Relaxed structures: BaZnTe2O7

Biaxial strain was applied to BaZnTe2O7 in the (001) plane. Positive strain is tensile. The atoms and the rest of the lattice relaxed, so that the only stress is the imposed one.

BaZnTe2O7 (Ama2), relaxed in HSE06:
{"group": "Ama2", "cell": {"a": 5.55, "b": 15.523, "c": 7.311}, "sites": [["Ba", "4b", 0.25, 0.2121, 0.9988], ["O", "4a", 0, 0, 0.1312], ["O", "4b", 0.25, 0.3677, 0.498], ["O", "4b", 0.25, 0.483, 0.9663], ["O", "8c", 0.0049, 0.1438, 0.6896], ["O", "8c", 0.0072, 0.3454, 0.8071], ["Te", "4b", 0.25, 0.423, 0.7378], ["Te", "4b", 0.25, 0.4262, 0.2545], ["Zn", "4b", 0.25, 0.1136, 0.4824]]}

BaZnTe2O7 (Ama2), relaxed in r2SCAN+D3(BJ)+SOC:
{"group": "Ama2", "cell": {"a": 5.548, "b": 15.256, "c": 7.301}, "sites": [["Ba", "4b", 0.25, 0.2097, 0.9997], ["O", "4a", 0, 0, 0.1269], ["O", "4b", 0.25, 0.3642, 0.4977], ["O", "4b", 0.25, 0.4842, 0.9664], ["O", "8c", 0.0058, 0.3432, 0.8088], ["O", "8c", 0.0061, 0.1446, 0.689], ["Te", "4b", 0.25, 0.4217, 0.7378], ["Te", "4b", 0.25, 0.427, 0.2544], ["Zn", "4b", 0.25, 0.1163, 0.4839]]}

BaZnTe2O7 (Ama2), -1% biaxial strain in the (001) plane, relaxed in HSE06:
{"group": "Ama2", "cell": {"a": 5.495, "b": 15.367, "c": 7.339}, "sites": [["Ba", "4b", 0.25, 0.2117, 0.9992], ["O", "4a", 0, 0, 0.131], ["O", "4b", 0.25, 0.367, 0.4978], ["O", "4b", 0.25, 0.4826, 0.9659], ["O", "8c", 0.0058, 0.3441, 0.8069], ["O", "8c", 0.0059, 0.1446, 0.6894], ["Te", "4b", 0.25, 0.4224, 0.7379], ["Te", "4b", 0.25, 0.4262, 0.255], ["Zn", "4b", 0.25, 0.1141, 0.4829]]}

BaZnTe2O7 (Ama2), -1% biaxial strain in the (001) plane, relaxed in PBEsol:
{"group": "Ama2", "cell": {"a": 5.497, "b": 15.175, "c": 7.333}, "sites": [["Ba", "4b", 0.25, 0.21, 0.9997], ["O", "4a", 0, 0, 0.1242], ["O", "4b", 0.25, 0.3626, 0.4972], ["O", "4b", 0.25, 0.4838, 0.9681], ["O", "8c", 0.0032, 0.3412, 0.8089], ["O", "8c", 0.0089, 0.1458, 0.6896], ["Te", "4b", 0.25, 0.4208, 0.7377], ["Te", "4b", 0.25, 0.4272, 0.254], ["Zn", "4b", 0.25, 0.1161, 0.4845]]}

BaZnTe2O7 (Ama2), -1% biaxial strain in the (001) plane, relaxed in r2SCAN:
{"group": "Ama2", "cell": {"a": 5.504, "b": 15.249, "c": 7.351}, "sites": [["Ba", "4b", 0.25, 0.21, 0.9999], ["O", "4a", 0, 0, 0.1277], ["O", "4b", 0.25, 0.3647, 0.4977], ["O", "4b", 0.25, 0.4838, 0.966], ["O", "8c", 0.0047, 0.3429, 0.8084], ["O", "8c", 0.0069, 0.1451, 0.6888], ["Te", "4b", 0.25, 0.4217, 0.7381], ["Te", "4b", 0.25, 0.4266, 0.2548], ["Zn", "4b", 0.25, 0.1158, 0.4839]]}

BaZnTe2O7 (Ama2), -1% biaxial strain in the (001) plane, relaxed in r2SCAN+D3(BJ)+SOC:
{"group": "Ama2", "cell": {"a": 5.492, "b": 15.103, "c": 7.332}, "sites": [["Ba", "4b", 0.25, 0.2091, 0], ["O", "4a", 0, 0, 0.1268], ["O", "4b", 0.25, 0.3636, 0.4975], ["O", "4b", 0.25, 0.4839, 0.966], ["O", "8c", 0.0045, 0.3419, 0.8086], ["O", "8c", 0.007, 0.1455, 0.6888], ["Te", "4b", 0.25, 0.4212, 0.738], ["Te", "4b", 0.25, 0.4269, 0.2549], ["Zn", "4b", 0.25, 0.1169, 0.4844]]}

BaZnTe2O7 (Ama2), -2% biaxial strain in the (001) plane, relaxed in HSE06:
{"group": "Ama2", "cell": {"a": 5.439, "b": 15.212, "c": 7.368}, "sites": [["Ba", "4b", 0.25, 0.2112, 0.9996], ["O", "4a", 0, 0, 0.1306], ["O", "4b", 0.25, 0.3664, 0.4975], ["O", "4b", 0.25, 0.4822, 0.9655], ["O", "8c", 0.0043, 0.3428, 0.8066], ["O", "8c", 0.007, 0.1453, 0.6894], ["Te", "4b", 0.25, 0.4218, 0.7381], ["Te", "4b", 0.25, 0.4262, 0.2557], ["Zn", "4b", 0.25, 0.1146, 0.4835]]}

BaZnTe2O7 (Ama2), -2% biaxial strain in the (001) plane, relaxed in PBEsol:
{"group": "Ama2", "cell": {"a": 5.441, "b": 15.022, "c": 7.365}, "sites": [["Ba", "4b", 0.25, 0.2094, 0.0001], ["O", "4a", 0, 0, 0.1239], ["O", "4b", 0.25, 0.362, 0.497], ["O", "4b", 0.25, 0.4834, 0.9676], ["O", "8c", 0.0017, 0.3399, 0.8086], ["O", "8c", 0.0098, 0.1466, 0.6896], ["Te", "4b", 0.25, 0.4202, 0.7379], ["Te", "4b", 0.25, 0.4272, 0.2547], ["Zn", "4b", 0.25, 0.1166, 0.485]]}

BaZnTe2O7 (Ama2), -2% biaxial strain in the (001) plane, relaxed in r2SCAN:
{"group": "Ama2", "cell": {"a": 5.449, "b": 15.095, "c": 7.382}, "sites": [["Ba", "4b", 0.25, 0.2095, 0.0002], ["O", "4a", 0, 0, 0.1273], ["O", "4b", 0.25, 0.3641, 0.4975], ["O", "4b", 0.25, 0.4834, 0.9654], ["O", "8c", 0.0033, 0.3417, 0.808], ["O", "8c", 0.0078, 0.1459, 0.6888], ["Te", "4b", 0.25, 0.4211, 0.7383], ["Te", "4b", 0.25, 0.4266, 0.2556], ["Zn", "4b", 0.25, 0.1163, 0.4844]]}

BaZnTe2O7 (Ama2), -2% biaxial strain in the (001) plane, relaxed in r2SCAN+D3(BJ)+SOC:
{"group": "Ama2", "cell": {"a": 5.437, "b": 14.95, "c": 7.364}, "sites": [["Ba", "4b", 0.25, 0.2085, 0.0003], ["O", "4a", 0, 0, 0.1266], ["O", "4b", 0.25, 0.363, 0.4973], ["O", "4b", 0.25, 0.4835, 0.9656], ["O", "8c", 0.003, 0.3406, 0.8083], ["O", "8c", 0.008, 0.1463, 0.6887], ["Te", "4b", 0.25, 0.4206, 0.7383], ["Te", "4b", 0.25, 0.4269, 0.2555], ["Zn", "4b", 0.25, 0.1174, 0.4848]]}

BaZnTe2O7 (Ama2), -3% biaxial strain in the (001) plane, relaxed in HSE06:
{"group": "Ama2", "cell": {"a": 5.384, "b": 15.057, "c": 7.4}, "sites": [["Ba", "4b", 0.25, 0.2108, 0.9999], ["O", "4a", 0, 0, 0.1299], ["O", "4b", 0.25, 0.3657, 0.4973], ["O", "4b", 0.25, 0.4819, 0.9648], ["O", "8c", 0.0028, 0.3416, 0.8062], ["O", "8c", 0.008, 0.146, 0.6895], ["Te", "4b", 0.25, 0.4212, 0.7383], ["Te", "4b", 0.25, 0.4262, 0.2567], ["Zn", "4b", 0.25, 0.115, 0.484]]}

BaZnTe2O7 (Ama2), -3% biaxial strain in the (001) plane, relaxed in PBEsol:
{"group": "Ama2", "cell": {"a": 5.386, "b": 14.869, "c": 7.4}, "sites": [["Ba", "4b", 0.25, 0.2088, 0.0004], ["O", "4a", 0, 0, 0.1236], ["O", "4b", 0.25, 0.3614, 0.4968], ["O", "4b", 0.25, 0.483, 0.9671], ["O", "8c", 0.0002, 0.3386, 0.8082], ["O", "8c", 0.0107, 0.1475, 0.6895], ["Te", "4b", 0.25, 0.4196, 0.7381], ["Te", "4b", 0.25, 0.4272, 0.2555], ["Zn", "4b", 0.25, 0.117, 0.4854]]}

BaZnTe2O7 (Ama2), -3% biaxial strain in the (001) plane, relaxed in r2SCAN:
{"group": "Ama2", "cell": {"a": 5.393, "b": 14.941, "c": 7.418}, "sites": [["Ba", "4b", 0.25, 0.2089, 0.0005], ["O", "4a", 0, 0, 0.1272], ["O", "4b", 0.25, 0.3635, 0.4973], ["O", "4b", 0.25, 0.483, 0.9649], ["O", "8c", 0.0018, 0.3404, 0.8077], ["O", "8c", 0.0088, 0.1467, 0.6886], ["Te", "4b", 0.25, 0.4205, 0.7386], ["Te", "4b", 0.25, 0.4265, 0.2563], ["Zn", "4b", 0.25, 0.1167, 0.4848]]}

BaZnTe2O7 (Ama2), -3% biaxial strain in the (001) plane, relaxed in r2SCAN+D3(BJ)+SOC:
{"group": "Ama2", "cell": {"a": 5.381, "b": 14.798, "c": 7.399}, "sites": [["Ba", "4b", 0.25, 0.208, 0.0006], ["O", "4a", 0, 0, 0.1262], ["O", "4b", 0.25, 0.3624, 0.4972], ["O", "4b", 0.25, 0.4832, 0.965], ["O", "8c", 0.0015, 0.3393, 0.8079], ["O", "8c", 0.0089, 0.147, 0.6887], ["Te", "4b", 0.25, 0.42, 0.7385], ["Te", "4b", 0.25, 0.4269, 0.2564], ["Zn", "4b", 0.25, 0.1178, 0.4853]]}

BaZnTe2O7 (Ama2), -3% biaxial strain in the (001) plane, other dimensions held, relaxed in HSE06:
{"group": "Ama2", "cell": {"a": 5.384, "b": 15.057, "c": 7.311}, "sites": [["Ba", "4b", 0.25, 0.2107, 0.9996], ["O", "4a", 0, 0, 0.1283], ["O", "4b", 0.25, 0.3648, 0.4971], ["O", "4b", 0.25, 0.4822, 0.9662], ["O", "8c", 0.003, 0.3416, 0.8065], ["O", "8c", 0.0077, 0.1457, 0.6899], ["Te", "4b", 0.25, 0.421, 0.7376], ["Te", "4b", 0.25, 0.427, 0.2562], ["Zn", "4b", 0.25, 0.1156, 0.4848]]}

BaZnTe2O7 (Ama2), -3% biaxial strain in the (001) plane, other dimensions held, relaxed in PBEsol:
{"group": "Ama2", "cell": {"a": 5.386, "b": 14.869, "c": 7.302}, "sites": [["Ba", "4b", 0.25, 0.2089, 0.0001], ["O", "4a", 0, 0, 0.1215], ["O", "4b", 0.25, 0.3604, 0.4966], ["O", "4b", 0.25, 0.4834, 0.9682], ["O", "8c", 0.0005, 0.3386, 0.8084], ["O", "8c", 0.0102, 0.1471, 0.6901], ["Te", "4b", 0.25, 0.4195, 0.7374], ["Te", "4b", 0.25, 0.428, 0.2553], ["Zn", "4b", 0.25, 0.1176, 0.4861]]}

BaZnTe2O7 (Ama2), -3% biaxial strain in the (001) plane, other dimensions held, relaxed in r2SCAN:
{"group": "Ama2", "cell": {"a": 5.393, "b": 14.941, "c": 7.322}, "sites": [["Ba", "4b", 0.25, 0.209, 0.0001], ["O", "4a", 0, 0, 0.1255], ["O", "4b", 0.25, 0.3626, 0.4971], ["O", "4b", 0.25, 0.4833, 0.9663], ["O", "8c", 0.0021, 0.3403, 0.808], ["O", "8c", 0.0084, 0.1464, 0.6891], ["Te", "4b", 0.25, 0.4203, 0.7379], ["Te", "4b", 0.25, 0.4274, 0.2557], ["Zn", "4b", 0.25, 0.1173, 0.4856]]}

BaZnTe2O7 (Ama2), -3% biaxial strain in the (001) plane, other dimensions held, relaxed in r2SCAN+D3(BJ)+SOC:
{"group": "Ama2", "cell": {"a": 5.381, "b": 14.798, "c": 7.302}, "sites": [["Ba", "4b", 0.25, 0.2081, 0.0003], ["O", "4a", 0, 0, 0.1244], ["O", "4b", 0.25, 0.3614, 0.497], ["O", "4b", 0.25, 0.4835, 0.9663], ["O", "8c", 0.0018, 0.3393, 0.8082], ["O", "8c", 0.0085, 0.1468, 0.6892], ["Te", "4b", 0.25, 0.4198, 0.7377], ["Te", "4b", 0.25, 0.4278, 0.256], ["Zn", "4b", 0.25, 0.1184, 0.486]]}
